Computed properties of Ca2BiF (P21/c)

The starting structure is a calculated one from the Alexandria database (agm003624739).

Our DFT code relaxed the cell in HSE06, with our DFT code's soft PAW datasets, plane waves to 420 eV, Gaussian smearing of 0.02 eV. That geometry also served for G0W0@r2SCAN (VASP).

Computing times, on virtual CPUs of a shared AMD EPYC server
Method | k-points | One run
HSE06 (our DFT code) | 3×4×4 | 73 s on 4 CPUs
r2SCAN (our DFT code) | 3×4×4 | 2 min on 1 CPU
r2SCAN+SOC (our DFT code) | 3×4×4 | 55 s on 4 CPUs
HISS (our DFT code) | 2×3×3 | 61 s on 2 CPUs
G0W0@r2SCAN (VASP) | 2×3×3 | not given
One run is the wall time to compute the 16-atom cell from scratch, at fixed geometry with those k-points, plus any analysis of its bands, orbitals and charges, which differs between methods. Semilocal runs correct the energies, forces and stresses of HISS (our DFT code) for a coarse k-mesh, and a single run's time leaves them out.

The G0W0@r2SCAN gap is rough, as its basis and k-mesh aren't fully converged. Spin-orbit coupling is left out of the properties listed below, though the crystal holds Bi.

The crystal is monoclinic (P21/c). Its primitive cell in fractional coordinates:
a, b, c = 9.049, 6.697, 7.159 Å; α, β, γ = 90°, 101.79°, 90°
F 0.0988 0.0457 0.6567
F 0.9012 0.9543 0.3433
F 0.9012 0.5457 0.8433
F 0.0988 0.4543 0.1567
Ca 0.0436 0.2393 0.3816
Ca 0.9564 0.7607 0.6184
Ca 0.9564 0.7393 0.1184
Ca 0.0436 0.2607 0.8816
Ca 0.3573 0.5058 0.2209
Ca 0.6427 0.4942 0.7791
Ca 0.6427 0.0058 0.2791
Ca 0.3573 0.9942 0.7209
Bi 0.2825 0.5115 0.6873
Bi 0.7175 0.4885 0.3127
Bi 0.7175 0.0115 0.8127
Bi 0.2825 0.9885 0.1873

At 0 K, PBEsol in our DFT code finds no imaginary vibration at the zone centre.

Property | Method and value
Band gap (eV) | HSE06 gives 1.47, G0W0@r2SCAN gives 1.84
Formation energy (eV/atom) | HSE06 gives −2.140
Volume per atom (Å³) | HSE06 gives 26.54

In HSE06 the gap is direct. Local-orbital PBEsol in the program SIESTA disagrees on the band gap, giving 0.91 eV. vdW-DF3-opt1 typically makes a semiconductor's gap 1.2 eV too narrow. VdW-DF3-opt1 in the program Quantum ESPRESSO disagrees on the band gap, giving 0.93 eV.